Relaxed structures: PtN2

Biaxial strain was applied to PtN2 in the (001) plane. Positive strain is tensile. The atoms and the rest of the lattice relaxed, so that the only stress is the imposed one.

PtN2 (Pa-3), relaxed in LDA (our DFT code):
{"group": "Pa-3", "cell": {"a": 4.767}, "sites": [["N", "8c", 0.085, 0.585, 0.915], ["Pt", "4a", 0, 0, 0]]}

PtN2 (Pa-3), relaxed in r2SCAN+D3(BJ)+SOC (our DFT code):
{"group": "Pa-3", "cell": {"a": 4.805}, "sites": [["N", "8c", 0.0853, 0.5853, 0.9147], ["Pt", "4a", 0, 0, 0]]}

PtN2 (Pa-3), -1.6% biaxial strain in the (001) plane, relaxed in HSE06 (our DFT code):
{"group": "Pbca", "cell": {"a": 4.707, "b": 4.803, "c": 4.707}, "sites": [["N", "8c", 0.0855, 0.5868, 0.9146], ["Pt", "4a", 0, 0, 0]]}

PtN2 (Pa-3), -1.6% biaxial strain in the (001) plane, relaxed in PBEsol (Quantum ESPRESSO):
{"group": "Pbca", "cell": {"a": 4.72, "b": 4.819, "c": 4.72}, "sites": [["N", "8c", 0.0856, 0.5867, 0.9146], ["Pt", "4a", 0, 0, 0]]}

PtN2 (Pa-3), -1.6% biaxial strain in the (001) plane, relaxed in r2SCAN (our DFT code):
{"group": "Pbca", "cell": {"a": 4.743, "b": 4.842, "c": 4.743}, "sites": [["N", "8c", 0.0852, 0.5862, 0.9149], ["Pt", "4a", 0, 0, 0]]}

PtN2 (Pa-3), -1.6% biaxial strain in the (001) plane, relaxed in LDA (our DFT code):
{"group": "Pbca", "cell": {"a": 4.691, "b": 4.79, "c": 4.691}, "sites": [["N", "8c", 0.0852, 0.5863, 0.915], ["Pt", "4a", 0, 0, 0]]}

PtN2 (Pa-3), -1.6% biaxial strain in the (001) plane, relaxed in r2SCAN+D3(BJ)+SOC (our DFT code):
{"group": "Pbca", "cell": {"a": 4.728, "b": 4.826, "c": 4.728}, "sites": [["N", "8c", 0.0855, 0.5866, 0.9146], ["Pt", "4a", 0, 0, 0]]}

PtN2 (Pa-3), -0.8% biaxial strain in the (001) plane, relaxed in HSE06 (our DFT code):
{"group": "Pbca", "cell": {"a": 4.745, "b": 4.793, "c": 4.745}, "sites": [["N", "8c", 0.0855, 0.586, 0.9146], ["Pt", "4a", 0, 0, 0]]}

PtN2 (Pa-3), -0.8% biaxial strain in the (001) plane, relaxed in PBEsol (Quantum ESPRESSO):
{"group": "Pbca", "cell": {"a": 4.758, "b": 4.807, "c": 4.758}, "sites": [["N", "8c", 0.0855, 0.586, 0.9146], ["Pt", "4a", 0, 0, 0]]}

PtN2 (Pa-3), -0.8% biaxial strain in the (001) plane, relaxed in r2SCAN (our DFT code):
{"group": "Pbca", "cell": {"a": 4.782, "b": 4.831, "c": 4.782}, "sites": [["N", "8c", 0.0851, 0.5855, 0.915], ["Pt", "4a", 0, 0, 0]]}

PtN2 (Pa-3), -0.8% biaxial strain in the (001) plane, relaxed in LDA (our DFT code):
{"group": "Pbca", "cell": {"a": 4.729, "b": 4.778, "c": 4.729}, "sites": [["N", "8c", 0.0851, 0.5856, 0.915], ["Pt", "4a", 0, 0, 0]]}

PtN2 (Pa-3), -0.8% biaxial strain in the (001) plane, relaxed in r2SCAN+D3(BJ)+SOC (our DFT code):
{"group": "Pbca", "cell": {"a": 4.767, "b": 4.816, "c": 4.767}, "sites": [["N", "8c", 0.0854, 0.5859, 0.9146], ["Pt", "4a", 0, 0, 0]]}

PtN2 (Pa-3), +0.8% biaxial strain in the (001) plane, relaxed in HSE06 (our DFT code):
{"group": "Pbca", "cell": {"a": 4.774, "b": 4.821, "c": 4.821}, "sites": [["N", "8c", 0.0848, 0.0852, 0.4148], ["Pt", "4a", 0, 0, 0]]}

PtN2 (Pa-3), +0.8% biaxial strain in the (001) plane, relaxed in PBEsol (Quantum ESPRESSO):
{"group": "Pbca", "cell": {"a": 4.787, "b": 4.835, "c": 4.835}, "sites": [["N", "8c", 0.0848, 0.0852, 0.4149], ["Pt", "4a", 0, 0, 0]]}

PtN2 (Pa-3), +0.8% biaxial strain in the (001) plane, relaxed in LDA (our DFT code):
{"group": "Pbca", "cell": {"a": 4.757, "b": 4.805, "c": 4.805}, "sites": [["N", "8c", 0.0844, 0.0848, 0.4153], ["Pt", "4a", 0, 0, 0]]}

PtN2 (Pa-3), +0.8% biaxial strain in the (001) plane, relaxed in r2SCAN+D3(BJ)+SOC (our DFT code):
{"group": "Pbca", "cell": {"a": 4.796, "b": 4.844, "c": 4.844}, "sites": [["N", "8c", 0.0847, 0.0851, 0.4149], ["Pt", "4a", 0, 0, 0]]}

PtN2 (Pa-3), +1.6% biaxial strain in the (001) plane, relaxed in HSE06 (our DFT code):
{"group": "Pbca", "cell": {"a": 4.766, "b": 4.86, "c": 4.86}, "sites": [["N", "8c", 0.0842, 0.085, 0.415], ["Pt", "4a", 0, 0, 0]]}

PtN2 (Pa-3), +1.6% biaxial strain in the (001) plane, relaxed in PBEsol (Quantum ESPRESSO):
{"group": "Pbca", "cell": {"a": 4.777, "b": 4.873, "c": 4.873}, "sites": [["N", "8c", 0.0842, 0.0849, 0.4152], ["Pt", "4a", 0, 0, 0]]}

PtN2 (Pa-3), +1.6% biaxial strain in the (001) plane, relaxed in LDA (our DFT code):
{"group": "Pbca", "cell": {"a": 4.747, "b": 4.843, "c": 4.843}, "sites": [["N", "8c", 0.0838, 0.0845, 0.4156], ["Pt", "4a", 0, 0, 0]]}

PtN2 (Pa-3), +1.6% biaxial strain in the (001) plane, relaxed in r2SCAN+D3(BJ)+SOC (our DFT code):
{"group": "Pbca", "cell": {"a": 4.787, "b": 4.882, "c": 4.882}, "sites": [["N", "8c", 0.0842, 0.0848, 0.4153], ["Pt", "4a", 0, 0, 0]]}

PtN2 (Pa-3), +1.6% biaxial strain in the (001) plane, other dimensions held, relaxed in HSE06 (our DFT code):
{"group": "Pbca", "cell": {"a": 4.783, "b": 4.86, "c": 4.86}, "sites": [["N", "8c", 0.0842, 0.0849, 0.4152], ["Pt", "4a", 0, 0, 0]]}

PtN2 (Pa-3), +1.6% biaxial strain in the (001) plane, other dimensions held, relaxed in PBEsol (Quantum ESPRESSO):
{"group": "Pbca", "cell": {"a": 4.797, "b": 4.873, "c": 4.873}, "sites": [["N", "8c", 0.0843, 0.0847, 0.4154], ["Pt", "4a", 0, 0, 0]]}

PtN2 (Pa-3), +1.6% biaxial strain in the (001) plane, other dimensions held, relaxed in r2SCAN (our DFT code):
{"group": "Pbca", "cell": {"a": 4.82, "b": 4.898, "c": 4.898}, "sites": [["N", "8c", 0.0838, 0.0842, 0.4159], ["Pt", "4a", 0, 0, 0]]}

PtN2 (Pa-3), +1.6% biaxial strain in the (001) plane, other dimensions held, relaxed in LDA (our DFT code):
{"group": "Pbca", "cell": {"a": 4.767, "b": 4.843, "c": 4.843}, "sites": [["N", "8c", 0.0839, 0.0843, 0.4157], ["Pt", "4a", 0, 0, 0]]}

PtN2 (Pa-3), +1.6% biaxial strain in the (001) plane, other dimensions held, relaxed in r2SCAN+D3(BJ)+SOC (our DFT code):
{"group": "Pbca", "cell": {"a": 4.805, "b": 4.882, "c": 4.882}, "sites": [["N", "8c", 0.0842, 0.0847, 0.4154], ["Pt", "4a", 0, 0, 0]]}
